Relaxed structures: CdZn4S3Se2

In CdZn4S3Se2, every Zn atom was replaced by Be or Mg. Each began in the structure of CdZn4S3Se2, and the atoms and the lattice relaxed within its symmetry.

CdZn4S3Se2 (R3m), relaxed in r2SCAN (our DFT code):
{"group": "R3m", "cell": {"a": 3.949, "c": 48.717}, "sites": [["Cd", "3a", 0, 0, 0.4666], ["S", "3a", 0, 0, 0.3157], ["S", "3a", 0, 0, 0.779], ["S", "3a", 0, 0, 0.9196], ["Se", "3a", 0, 0, 0.0472], ["Se", "3a", 0, 0, 0.5207], ["Zn", "3a", 0, 0, 0.2677], ["Zn", "3a", 0, 0, 0.7314], ["Zn", "3a", 0, 0, 0.8718], ["Zn", "3a", 0, 0, 0.9969]]}

CdZn4S3Se2 (R3m), relaxed in PBEsol (our DFT code):
{"group": "R3m", "cell": {"a": 3.924, "c": 48.386}, "sites": [["Cd", "3a", 0, 0, 0.4666], ["S", "3a", 0, 0, 0.3157], ["S", "3a", 0, 0, 0.7791], ["S", "3a", 0, 0, 0.9196], ["Se", "3a", 0, 0, 0.0472], ["Se", "3a", 0, 0, 0.5206], ["Zn", "3a", 0, 0, 0.2676], ["Zn", "3a", 0, 0, 0.7315], ["Zn", "3a", 0, 0, 0.8718], ["Zn", "3a", 0, 0, 0.9969]]}

CdZn4S3Se2 (R3m), relaxed in r2SCAN+rVV10 (our DFT code):
{"group": "R3m", "cell": {"a": 3.931, "c": 48.539}, "sites": [["Cd", "3a", 0, 0, 0.4667], ["S", "3a", 0, 0, 0.3157], ["S", "3a", 0, 0, 0.779], ["S", "3a", 0, 0, 0.9196], ["Se", "3a", 0, 0, 0.0472], ["Se", "3a", 0, 0, 0.5207], ["Zn", "3a", 0, 0, 0.2677], ["Zn", "3a", 0, 0, 0.7314], ["Zn", "3a", 0, 0, 0.8719], ["Zn", "3a", 0, 0, 0.9969]]}

CdZn4S3Se2 (R3m), relaxed in optB88-vdW (SIESTA):
{"group": "R3m", "cell": {"a": 3.973, "c": 49.032}, "sites": [["Cd", "3a", 0, 0, 0.4665], ["S", "3a", 0, 0, 0.3156], ["S", "3a", 0, 0, 0.7793], ["S", "3a", 0, 0, 0.9197], ["Se", "3a", 0, 0, 0.0471], ["Se", "3a", 0, 0, 0.5206], ["Zn", "3a", 0, 0, 0.2675], ["Zn", "3a", 0, 0, 0.7317], ["Zn", "3a", 0, 0, 0.872], ["Zn", "3a", 0, 0, 0.9967]]}

CdBe4S3Se2 (R3m), relaxed in r2SCAN (our DFT code):
{"group": "R3m", "cell": {"a": 3.644, "c": 45.642}, "sites": [["Be", "3a", 0, 0, 0.0038], ["Be", "3a", 0, 0, 0.1248], ["Be", "3a", 0, 0, 0.2718], ["Be", "3a", 0, 0, 0.7308], ["Cd", "3a", 0, 0, 0.5319], ["S", "3a", 0, 0, 0.079], ["S", "3a", 0, 0, 0.2264], ["S", "3a", 0, 0, 0.6848], ["Se", "3a", 0, 0, 0.4749], ["Se", "3a", 0, 0, 0.9552]]}

CdBe4S3Se2 (R3m), relaxed in r2SCAN+rVV10 (our DFT code):
{"group": "R3m", "cell": {"a": 3.631, "c": 45.543}, "sites": [["Be", "3a", 0, 0, 0.2691], ["Be", "3a", 0, 0, 0.7282], ["Be", "3a", 0, 0, 0.8752], ["Be", "3a", 0, 0, 0.9962], ["Cd", "3a", 0, 0, 0.4683], ["S", "3a", 0, 0, 0.3152], ["S", "3a", 0, 0, 0.7736], ["S", "3a", 0, 0, 0.921], ["Se", "3a", 0, 0, 0.0448], ["Se", "3a", 0, 0, 0.5251]]}

CdMg4S3Se2 (R3m), relaxed in r2SCAN (our DFT code):
{"group": "R3m", "cell": {"a": 4.122, "c": 50.162}, "sites": [["Cd", "3a", 0, 0, 0.4661], ["Mg", "3a", 0, 0, 0.2671], ["Mg", "3a", 0, 0, 0.733], ["Mg", "3a", 0, 0, 0.87], ["Mg", "3a", 0, 0, 0.9969], ["S", "3a", 0, 0, 0.3158], ["S", "3a", 0, 0, 0.7818], ["S", "3a", 0, 0, 0.9189], ["Se", "3a", 0, 0, 0.0483], ["Se", "3a", 0, 0, 0.5189]]}

CdMg4S3Se2 (R3m), relaxed in PBEsol (our DFT code):
{"group": "R3m", "cell": {"a": 4.111, "c": 49.929}, "sites": [["Cd", "3a", 0, 0, 0.4659], ["Mg", "3a", 0, 0, 0.267], ["Mg", "3a", 0, 0, 0.7332], ["Mg", "3a", 0, 0, 0.8698], ["Mg", "3a", 0, 0, 0.9968], ["S", "3a", 0, 0, 0.3159], ["S", "3a", 0, 0, 0.7822], ["S", "3a", 0, 0, 0.9189], ["Se", "3a", 0, 0, 0.0483], ["Se", "3a", 0, 0, 0.5186]]}

CdMg4S3Se2 (R3m), relaxed in r2SCAN+rVV10 (our DFT code):
{"group": "R3m", "cell": {"a": 4.109, "c": 49.998}, "sites": [["Cd", "3a", 0, 0, 0.534], ["Mg", "3a", 0, 0, 0.0031], ["Mg", "3a", 0, 0, 0.1301], ["Mg", "3a", 0, 0, 0.267], ["Mg", "3a", 0, 0, 0.7329], ["S", "3a", 0, 0, 0.0811], ["S", "3a", 0, 0, 0.2182], ["S", "3a", 0, 0, 0.6841], ["Se", "3a", 0, 0, 0.4812], ["Se", "3a", 0, 0, 0.9517]]}

CdMg4S3Se2 (R3m), relaxed in optB88-vdW (SIESTA):
{"group": "R3m", "cell": {"a": 4.157, "c": 50.594}, "sites": [["Cd", "3a", 0, 0, 0.4659], ["Mg", "3a", 0, 0, 0.2671], ["Mg", "3a", 0, 0, 0.7331], ["Mg", "3a", 0, 0, 0.8696], ["Mg", "3a", 0, 0, 0.9972], ["S", "3a", 0, 0, 0.3159], ["S", "3a", 0, 0, 0.7819], ["S", "3a", 0, 0, 0.9187], ["Se", "3a", 0, 0, 0.0485], ["Se", "3a", 0, 0, 0.5187]]}
